Relaxed structures: AlAsO4

The Al and As atoms of AlAsO4 were arranged in different patterns on the sites that they share. All patterns used one cell of 24 atoms with 8 of these sites, and the atoms and the lattice relaxed.

AlAsO4 (P21), relaxed in HSE06 (VASP):
{"group": "P2_1", "cell": {"a": 5.171, "b": 5.085, "c": 7.08, "beta": 90.58}, "sites": [["Al", "2a", 0.0527, 0.6714, 0.8882], ["As", "2a", 0.4331, 0.3137, 0.3654], ["O", "2a", 0.0264, 0.343, 0.9162], ["O", "2a", 0.1222, 0.27, 0.327], ["O", "2a", 0.3777, 0.7527, 0.8131], ["O", "2a", 0.4735, 0.641, 0.4331]]}

AlAsO4 (P21), relaxed in PBEsol (VASP):
{"group": "P2_1", "cell": {"a": 5.1, "b": 4.993, "c": 7.035, "beta": 90.44}, "sites": [["Al", "2a", 0.058, 0.6624, 0.8878], ["As", "2a", 0.425, 0.321, 0.3644], ["O", "2a", 0.0308, 0.3243, 0.9094], ["O", "2a", 0.1047, 0.2703, 0.3337], ["O", "2a", 0.393, 0.7499, 0.8234], ["O", "2a", 0.465, 0.6637, 0.4244]]}

AlAsO4 (P21), relaxed in r2SCAN (VASP):
{"group": "P2_1", "cell": {"a": 5.074, "b": 4.961, "c": 6.943, "beta": 90.44}, "sites": [["Al", "2a", 0.0611, 0.6607, 0.8874], ["As", "2a", 0.4229, 0.3238, 0.3645], ["O", "2a", 0.0313, 0.322, 0.9083], ["O", "2a", 0.1038, 0.2716, 0.3344], ["O", "2a", 0.3952, 0.7499, 0.8234], ["O", "2a", 0.4659, 0.6637, 0.4254]]}

AlAsO4 (C2), relaxed in PBEsol (VASP):
{"group": "C2", "cell": {"a": 15.913, "b": 7.124, "c": 7.175, "beta": 116.5}, "sites": [["Al", "2a", 0, 0.4359, 0], ["Al", "2b", 0, 0.9265, 0.5], ["Al", "4c", 0.119, 0.7394, 0.9466], ["As", "4c", 0.1207, 0.2448, 0.4351], ["As", "4c", 0.2483, 0.5705, 0.7477], ["O", "4c", 0.0243, 0.2709, 0.2114], ["O", "4c", 0.0257, 0.8138, 0.7272], ["O", "4c", 0.1052, 0.0772, 0.5795], ["O", "4c", 0.1053, 0.5411, 0.0627], ["O", "4c", 0.1431, 0.4584, 0.5764], ["O", "4c", 0.1614, 0.9239, 0.1448], ["O", "4c", 0.223, 0.7118, 0.9002], ["O", "4c", 0.229, 0.217, 0.424]]}

AlAsO4 (C2), relaxed in r2SCAN (VASP):
{"group": "C2", "cell": {"a": 15.713, "b": 7.084, "c": 7.126, "beta": 116.69}, "sites": [["Al", "2a", 0, 0.4332, 0], ["Al", "2b", 0, 0.9233, 0.5], ["Al", "4c", 0.1182, 0.7403, 0.9484], ["As", "4c", 0.1211, 0.2445, 0.4385], ["As", "4c", 0.2484, 0.5735, 0.7482], ["O", "4c", 0.0232, 0.8099, 0.7263], ["O", "4c", 0.0245, 0.2705, 0.2135], ["O", "4c", 0.1055, 0.0764, 0.5814], ["O", "4c", 0.1062, 0.5406, 0.0658], ["O", "4c", 0.144, 0.4563, 0.5802], ["O", "4c", 0.1601, 0.9288, 0.1416], ["O", "4c", 0.2222, 0.715, 0.8985], ["O", "4c", 0.2292, 0.216, 0.4255]]}

AlAsO4 (P1), relaxed in PBEsol (VASP):
24
Lattice="-5.0379 -5.0566 -0.0034 -5.0313 5.0502 0.0328 5.0553 -0.0223 -7.1766" pbc="T T T"
As 0.945 0.91 -7.16
Al -4.121 0.818 -7.141
O -0.829 -3.734 -6.859
O -0.668 0.931 -6.745
O -3.24 1.339 -5.79
O 1.766 1.296 -5.641
As -1.546 -3.479 -5.376
Al -1.631 1.656 -5.35
O -1.593 -1.758 -4.987
O -1.082 3.233 -5.022
O -1.13 0.66 -3.881
O -6.164 0.825 -3.911
Al -5.903 -0.954 -3.584
As -0.892 -0.959 -3.562
O 0.686 -1.468 -3.365
O -4.143 -0.872 -3.111
O -6.764 -1.353 -2.175
O -1.714 -1.487 -2.086
As -3.453 -1.594 -1.773
Al -3.358 3.444 -1.782
O -3.781 -3.202 -1.489
O -3.559 1.674 -1.369
O -4.139 4.308 -0.551
O -3.668 -0.771 -0.222

AlAsO4 (P1), relaxed in r2SCAN (VASP):
24
Lattice="-5.0157 -5.0355 0.0016 -5.0024 5.0224 0.0276 5.0297 -0.012 -7.0805" pbc="T T T"
Al -4.106 0.808 -7.043
O -0.834 -3.713 -6.768
O -0.667 0.93 -6.65
O -3.244 1.338 -5.691
O 1.758 1.306 -5.579
As -1.551 -3.448 -5.304
Al -1.638 1.661 -5.274
O -1.097 3.24 -4.974
O -1.578 -1.746 -4.913
O -6.14 0.829 -3.859
O -1.126 0.663 -3.822
Al -5.865 -0.937 -3.537
As -0.88 -0.941 -3.513
O 0.688 -1.437 -3.323
O -4.113 -0.891 -3.076
O -1.704 -1.471 -2.061
O -6.711 -1.36 -2.135
Al -3.323 3.412 -1.763
As -3.423 -1.599 -1.748
O -3.737 -3.193 -1.461
O -3.559 1.655 -1.362
O -4.097 4.267 -0.531
O -3.656 -0.766 -0.226
As -4.101 0.917 0.013
